Cu3AlNi2O6 (C2/m)

Cu3AlNi2O6 was built from AgGaO2 (R-3m) by replacing Ga by Ni, then replacing Ag by Cu, then replacing 33.3% of the Ni by Al in an ordered pattern.

Method
Our DFT code relaxed the cell in r2SCAN, with our DFT code's soft PAW datasets, plane waves to 500 eV, Gaussian smearing of 0.1 eV. A copy was also relaxed with PBEsol (our DFT code) and the machine-learned potential PET-OMat-S.

Computing times, on virtual CPUs of a shared AMD EPYC server
Method | k-points | One run
r2SCAN (our DFT code) | 7×7×5 | 3.4 min on 1 CPU
PBEsol (our DFT code) | 7×7×5 | 96 s on 1 CPU
SCAN+rVV10 (VASP) | 7×7×5 | not given
r2SCAN (our DFT code, second run) | 7×7×5 | 1.7 min on 1 CPU
HSE03 (our DFT code) | 7×7×5 | 2.5 min on 8 CPUs
HSE06 (our DFT code) | 7×7×5 | 2.4 min on 8 CPUs
PET-OMat-S | n/a | under 1 s on 1 CPU
PBEsol+DMFT (w2dynamics) | 8×8×6 | not given
One run is the wall time to compute the 12-atom cell from scratch, at fixed geometry with those k-points, plus any analysis of its bands, orbitals and charges, which differs between methods. DMFT's k-points and times are for primitive cells, which can have fewer atoms, and one run covers its bands and all the iterations of its loop.

r2SCAN tends to overstate a metal's moments. r2SCAN often misses the gap of magnetic compounds like this one. Bulk Cu3AlNi2O6 was computed with parallel spins. At its relaxed geometry under PBEsol, the lower of two antiparallel starts ends within 15 meV per magnetic atom, so the true order is left open. That test may not hold for r2SCAN, which finds much larger moments. A review of the runs doubts the band gap from HSE03 (our DFT code) and HSE06 (our DFT code), as this method may have relaxed the cell to another structure than the given one.

Structure
data_Cu3AlNi2O6
_symmetry_space_group_name_H-M 'C2/m'
_symmetry_Int_Tables_number 12
_cell_length_a 5.036
_cell_length_b 8.629
_cell_length_c 5.858
_cell_angle_alpha 90
_cell_angle_beta 106.2
_cell_angle_gamma 90
loop_
_atom_site_label
_atom_site_fract_x
_atom_site_fract_y
_atom_site_fract_z
O1 0.0996 0.1618 0.322
O2 0.6181 0 0.323
Al1 0 0 0.5
Ni1 0 0.3329 0.5
Cu1 0 0.1628 0
Cu2 0 0.5 0

Properties
Property | r2SCAN | PBEsol | PET-OMat-S
Formation energy (eV/atom) | −1.389 | −1.190 | n/a
Spin moment per atom (μB) | 0.17 | 0.17 | n/a
Volume per atom (Å³) | 10.19 | 10.03 | 10.81
Bulk modulus (GPa) | n/a | 180 | 140

It has no band gap in r2SCAN, and the states at the Fermi level are mainly O p and Ni d. Dynamical mean-field theory (PBEsol+DMFT in w2dynamics; U = 8.9 eV and J = 0.93 eV on Ni d; a static U of 8 eV on O p) describes the paramagnet at 600 K. Such results depend on U and J, and some true Mott insulators stay metals. The paramagnet is a metal whose quasiparticles are damped, so its mass enhancement is rough. It has a mass enhancement of 1.9 and unscreened d moments of up to 1.7 μB.

Stability
At 0 K, r2SCAN finds it unstable, with imaginary vibration at the zone centre (down to 91i cm⁻¹), though PBEsol finds no imaginary vibration at the zone centre.